Relaxed structures: BaIn4Si3

A uniaxial stress strained BaIn4Si3 along [100]. Positive strain is tensile. Indices refer to the conventional cell of the ordered crystal (P4/mmm). The atoms and the rest of the lattice relaxed, so that the only stress is the imposed one.

BaIn4Si3 (P4/mmm), +0.8% uniaxial strain along [100], relaxed in PBE (VASP):
{"group": "Pmmm", "cell": {"a": 4.739, "b": 4.805, "c": 9.289}, "sites": [["Ba", "1a", 0, 0, 0], ["In", "2r", 0, 0.5, 0.317], ["In", "2s", 0.5, 0, 0.3153], ["Si", "1c", 0, 0, 0.5], ["Si", "2t", 0.5, 0.5, 0.1276]]}

BaIn4Si3 (P4/mmm), +1.6% uniaxial strain along [100], relaxed in PBE (VASP):
{"group": "Pmmm", "cell": {"a": 4.7, "b": 4.843, "c": 9.294}, "sites": [["Ba", "1a", 0, 0, 0], ["In", "2r", 0, 0.5, 0.3178], ["In", "2s", 0.5, 0, 0.3141], ["Si", "1c", 0, 0, 0.5], ["Si", "2t", 0.5, 0.5, 0.1276]]}

BaIn4Si3 (P4/mmm), +2.4% uniaxial strain along [100], relaxed in PBE (VASP):
{"group": "Pmmm", "cell": {"a": 4.677, "b": 4.881, "c": 9.27}, "sites": [["Ba", "1a", 0, 0, 0], ["In", "2r", 0, 0.5, 0.3189], ["In", "2s", 0.5, 0, 0.3133], ["Si", "1c", 0, 0, 0.5], ["Si", "2t", 0.5, 0.5, 0.128]]}

BaIn4Si3 (P4/mmm), +2.4% uniaxial strain along [100], other dimensions held, relaxed in PBE (VASP):
{"group": "Pmmm", "cell": {"a": 4.766, "b": 4.881, "c": 9.299}, "sites": [["Ba", "1a", 0, 0, 0], ["In", "2r", 0, 0.5, 0.3178], ["In", "2s", 0.5, 0, 0.3152], ["Si", "1c", 0, 0, 0.5], ["Si", "2t", 0.5, 0.5, 0.1278]]}
